Computed properties of NiPO4 (I41md)

NiPO4 was built from NiAsO4 (I41md) by replacing As by P.

VASP relaxed the cell in r2SCAN, with PBE PAW potentials (O, P, Ni), a 520 eV cutoff, Gaussian smearing of 0.02 eV. That geometry also served for the hybrid HSE06 (VASP).

Computing times, on virtual CPUs of a shared Intel Xeon server
Method | k-points | One run
r2SCAN (VASP) | 6×6×6 | not given
r2SCAN (GPAW) | 6×6×6 | 4.4 min on 8 CPUs
TPSS (VASP) | 6×6×6 | not given
TM (VASP) | 6×6×6 | not given
SCAN0 (VASP) | 4×4×4 | not given
HSE06 (VASP) | 4×4×4 | not given
PBEsol+DMFT (w2dynamics) | 8×8×8 | not given
One run is the wall time to compute the 12-atom cell from scratch, at fixed geometry with those k-points, plus any analysis of its bands, orbitals and charges, which differs between methods. DMFT's k-points and times are for primitive cells, which can have fewer atoms, and one run covers its bands and all the iterations of its loop.

A machine-learned potential finds that this structure, once disturbed, distorts and gains at least 190 meV per atom. The formation energy's elemental references include orthorhombic P. Bulk NiPO4 was computed with parallel spins. At its relaxed geometry under PBEsol, the lower of two antiparallel starts ends about 25 meV per magnetic atom higher, and no other order was tried.

data_NiPO4
_symmetry_space_group_name_H-M 'I41md'
_symmetry_Int_Tables_number 109
_cell_length_a 6.14
_cell_length_b 6.14
_cell_length_c 5.416
_cell_angle_alpha 90
_cell_angle_beta 90
_cell_angle_gamma 90
loop_
_atom_site_label
_atom_site_fract_x
_atom_site_fract_y
_atom_site_fract_z
O1 0 0.1818 0.0205
O2 0.3177 0 0.2173
Ni1 0 0 0.7504
P1 0 0 0.2377

Property | Method and value
Band gap (eV) | r2SCAN gives 0.58, HSE06 gives 2.03
Formation energy (eV/atom) | r2SCAN gives −1.581
Spin moment per atom (μB) | r2SCAN gives 0.17, HSE06 gives 0.17
Volume per atom (Å³) | r2SCAN gives 8.51

In r2SCAN the valence edge is mainly Ni d and O p; the conduction edge is mainly Ni d and O p. SCAN0 typically makes a semiconductor's gap 0.7 eV too wide. The hybrid SCAN0 in the program VASP disagrees on the band gap, giving 2.67 eV. The machine-learned potential PET-OMat-S disagrees on the volume per atom, giving 9.11 Å³. Dynamical mean-field theory (PBEsol+DMFT in w2dynamics; U = 8.9 eV and J = 0.93 eV on Ni d; a static U of 8 eV on O p and 2 eV on P p) describes the paramagnet at 600 K. Such results depend on U and J, and some true Mott insulators stay metals. The paramagnet is a bad metal, in which d electrons of Ni scatter too strongly to form quasiparticles, so it has no mass enhancement. It has unscreened d moments of up to 0.9 μB.

At 0 K, PBEsol in the program VASP finds it unstable, with imaginary vibration at the zone centre (down to 189i cm⁻¹).